Monoclinic NiPd3SiGe3 from first principles

NiPd3SiGe3 was built from Pd4SiGe3 (P21/m; itself made from PdGe by substitution) by replacing 25% of the Pd by Ni in an ordered pattern.

PBEsol: plane-wave DFT, gave the structure
PET-OMat-S: machine-learned potential, relaxed for itself

Computing times, on virtual CPUs of a shared Intel Xeon (Granite Rapids) server
Method | k-points | One run
PBEsol | 5×9×3 | 3.8 min on 2 CPUs
PET-OMat-S | n/a | under 1 s on 1 CPU
One run is the wall time to compute the 16-atom cell from scratch, at fixed geometry with those k-points, plus any analysis of its bands, orbitals and charges, which differs between methods.

The density of states is a broadened average over interpolated bands, and can be 20% or more from the value at the Fermi level itself. The properties listed below are for a state with no moment on Ni.

Property | Method and value
Formation energy (eV/atom) | PBEsol gives −0.490, PET-OMat-S gives −0.412
Volume per atom (Å³) | PBEsol gives 14.85, PET-OMat-S gives 15.52
Bulk modulus (GPa) | PET-OMat-S gives 128
Density of states within 0.4 eV of E_F (states/eV per atom) | PBEsol gives 0.29

It has no band gap in PBEsol.

At 0 K, PET-OMat-S finds no imaginary vibration in a supercell of 32 atoms. Its PBEsol energy of mixing from Pd4SiGe3 and Ni4SiGe3 in the P21/m structure is +17 meV/atom.

The crystal is monoclinic (Pm). Its primitive cell in fractional coordinates:
a, b, c = 5.648, 3.46, 12.155 Å; α, β, γ = 90°, 89.97°, 90°
Si 0.8137 0.75 0.2852
Si 0.1957 0.25 0.7065
Ge 0.199 0.25 0.2076
Ge 0.3264 0.75 0.4633
Ge 0.6718 0.25 0.0455
Ge 0.8079 0.75 0.7836
Ge 0.32 0.75 0.9665
Ge 0.6736 0.25 0.5481
Pd 0.9878 0.75 0.0979
Pd 0.9996 0.25 0.4021
Pd 0.5195 0.25 0.3396
Pd 0.0023 0.75 0.5977
Pd 0.0016 0.25 0.9028
Pd 0.498 0.25 0.8393
Ni 0.5018 0.75 0.1577
Ni 0.4814 0.75 0.6565